V4CoNi4 (I4/mmm)

This crystal was derived from V4Co5 (I4/mmm) by replacing 80% of the Co by Ni in an ordered pattern.

r2SCAN: meta-GGA DFT (VASP), gave the structure
PBEsol: plane-wave DFT (VASP), relaxed for itself
PET-OMat-S: machine-learned potential, relaxed for itself

Computing times, on virtual CPUs of a shared Intel Xeon server
Method | k-points | One run
r2SCAN (VASP) | 10×10×10 | 2.7 min on 16 CPUs
PBEsol (VASP) | 10×10×10 | 2.3 min on 4 CPUs
PET-OMat-S | n/a | under 1 s on 1 CPU
One run is the wall time to compute the 9-atom cell from scratch, at fixed geometry with those k-points, plus any analysis of its bands, orbitals and charges, which differs between methods.

The properties listed below are for a state with no moment on Co or Ni. The density of states is a broadened average over interpolated bands, and can be 20% or more from the value at the Fermi level itself.

The crystal is tetragonal (I4/mmm). Its primitive cell in POSCAR format:
V4CoNi4
1.0
-3.8877 3.8877 1.714
3.8877 -3.8877 1.714
3.8877 3.8877 -1.714
V Co Ni
4 1 4
Direct
0 0.3215 0.3215
0 0.6785 0.6785
0.3215 0 0.3215
0.6785 0 0.6785
0 0 0
0.3373 0.3373 0.6746
0.6627 0.6627 0.3254
0.3373 0.6627 0
0.6627 0.3373 0

Formation energy (eV/atom): r2SCAN gives −0.086, PBEsol gives −0.138, PET-OMat-S gives −0.140
Volume per atom (Å³): r2SCAN gives 11.51, PBEsol gives 11.35, PET-OMat-S gives 11.74
Bulk modulus (GPa): PET-OMat-S gives 200
Density of states within 0.4 eV of E_F (states/eV per atom): r2SCAN gives 1.21, PBEsol gives 1.26

It has no band gap in r2SCAN, and the states at the Fermi level are mainly V d and Ni d.

At 0 K, PET-OMat-S finds no imaginary vibration in a supercell of 72 atoms. Its r2SCAN energy of mixing from V4Co5 and V4Ni5 in the I4/mmm structure is +21 meV/atom.